Relaxed structures: La3YIn4

One point defect at a time was put into La3YIn4: Y vacancy; In-on-La antisite (8-fold site). The perfect cell has 32 atoms. Its lattice was held, and the atoms relaxed.

A neutral Y vacancy in La3YIn4 (P4/mmm), 32-atom cell, relaxed in r2SCAN:
{"group": "I4/mmm", "cell": {"a": 7.746, "c": 31.781}, "sites": [["In", "16m", 0.216, 0.216, 0.0504], ["In", "16m", 0.2227, 0.2227, 0.3162], ["La", "4d", 0, 0.5, 0.25], ["La", "4e", 0, 0, 0.1297], ["La", "4e", 0, 0, 0.2402], ["La", "4e", 0, 0, 0.3898], ["La", "8g", 0, 0.5, 0.1189], ["Y", "2b", 0, 0, 0.5], ["Y", "4c", 0, 0.5, 0]]}

A neutral Y vacancy in La3YIn4 (P4/mmm), 32-atom cell, relaxed in PBEsol:
{"group": "I4/mmm", "cell": {"a": 7.617, "c": 31.399}, "sites": [["In", "16m", 0.2129, 0.2129, 0.0509], ["In", "16m", 0.2199, 0.2199, 0.316], ["La", "4d", 0, 0.5, 0.25], ["La", "4e", 0, 0, 0.1313], ["La", "4e", 0, 0, 0.2389], ["La", "4e", 0, 0, 0.3912], ["La", "8g", 0, 0.5, 0.1193], ["Y", "2b", 0, 0, 0.5], ["Y", "4c", 0, 0.5, 0]]}

A neutral In-on-La antisite (8-fold site) in La3YIn4 (P4/mmm), 32-atom cell, relaxed in r2SCAN:
{"group": "I4/mmm", "cell": {"a": 7.746, "c": 31.781}, "sites": [["In", "2a", 0, 0, 0], ["In", "16m", 0.2333, 0.2333, 0.0616], ["In", "16m", 0.2431, 0.2431, 0.3063], ["La", "2b", 0, 0, 0.5], ["La", "4c", 0, 0.5, 0], ["La", "4e", 0, 0, 0.1306], ["La", "4e", 0, 0, 0.3773], ["La", "8g", 0, 0.5, 0.1283], ["Y", "4d", 0, 0.5, 0.25], ["Y", "4e", 0, 0, 0.2477]]}

A neutral In-on-La antisite (8-fold site) in La3YIn4 (P4/mmm), 32-atom cell, relaxed in PBEsol:
{"group": "I4/mmm", "cell": {"a": 7.617, "c": 31.399}, "sites": [["In", "2a", 0, 0, 0], ["In", "16m", 0.2323, 0.2323, 0.0616], ["In", "16m", 0.2403, 0.2403, 0.3067], ["La", "2b", 0, 0, 0.5], ["La", "4c", 0, 0.5, 0], ["La", "4e", 0, 0, 0.1312], ["La", "4e", 0, 0, 0.3785], ["La", "8g", 0, 0.5, 0.1281], ["Y", "4d", 0, 0.5, 0.25], ["Y", "4e", 0, 0, 0.2464]]}
